Relaxed structures: Ta3Nb3Pt2

In Ta3Nb3Pt2, a fraction x of the Pt atoms was replaced by Pd. Every composition used one cell of 16 atoms with 4 of these sites, and the atoms and the lattice relaxed.

Ta3Nb3Pt2 (R32), relaxed in PBEsol (Quantum ESPRESSO):
{"group": "R32", "cell": {"a": 7.252, "c": 8.89}, "sites": [["Nb", "9e", 0, 0.2475, 0.5], ["Pt", "6c", 0, 0, 0.2446], ["Ta", "9d", 0, 0.7476, 0]]}

Ta6Nb6PdPt3 (R3), relaxed in PBEsol (Quantum ESPRESSO):
{"group": "R3", "cell": {"a": 7.255, "c": 17.781}, "sites": [["Nb", "9b", 0.0001, 0.7516, 0.2503], ["Nb", "9b", 0.0861, 0.6671, 0.4166], ["Pd", "3a", 0, 0, 0.1225], ["Pt", "3a", 0, 0, 0.3774], ["Pt", "3a", 0, 0, 0.6226], ["Pt", "3a", 0, 0, 0.8774], ["Ta", "9b", 0.0001, 0.2528, 0.9997], ["Ta", "9b", 0.0013, 0.2519, 0.5002]]}

Ta3Nb3PdPt (R3), relaxed in r2SCAN (VASP):
{"group": "R3", "cell": {"a": 7.309, "c": 8.962}, "sites": [["Nb", "9b", 0, 0.2478, 0.4997], ["Pd", "3a", 0, 0, 0.7556], ["Pt", "3a", 0, 0, 0.2445], ["Ta", "9b", 0.0009, 0.7485, 0.0003]]}

Ta3Nb3PdPt (R3), relaxed in PBEsol (Quantum ESPRESSO):
{"group": "R3", "cell": {"a": 7.255, "c": 8.889}, "sites": [["Nb", "9b", 0.0003, 0.2486, 0.5004], ["Pd", "3a", 0, 0, 0.2457], ["Pt", "3a", 0, 0, 0.754], ["Ta", "9b", 0.0824, 0.6678, 0.6663]]}

Ta6Nb6Pd3Pt (R3), relaxed in PBEsol (Quantum ESPRESSO):
{"group": "R3", "cell": {"a": 7.256, "c": 17.778}, "sites": [["Nb", "9b", 0.0005, 0.7509, 0.2501], ["Nb", "9b", 0.0851, 0.6667, 0.4164], ["Pd", "3a", 0, 0, 0.1232], ["Pd", "3a", 0, 0, 0.3769], ["Pd", "3a", 0, 0, 0.8769], ["Pt", "3a", 0, 0, 0.6232], ["Ta", "9b", 0.0819, 0.4141, 0.6665], ["Ta", "9b", 0.0828, 0.416, 0.167]]}

Ta3Nb3Pd2 (R32), relaxed in r2SCAN (VASP):
{"group": "R32", "cell": {"a": 7.313, "c": 8.96}, "sites": [["Nb", "9e", 0, 0.2489, 0.5], ["Pd", "6c", 0, 0, 0.246], ["Ta", "9d", 0, 0.749, 0]]}

Ta3Nb3Pd2 (R32), relaxed in PBEsol (Quantum ESPRESSO):
{"group": "R32", "cell": {"a": 7.257, "c": 8.889}, "sites": [["Nb", "9e", 0, 0.2492, 0.5], ["Pd", "6c", 0, 0, 0.2469], ["Ta", "9d", 0, 0.7491, 0]]}
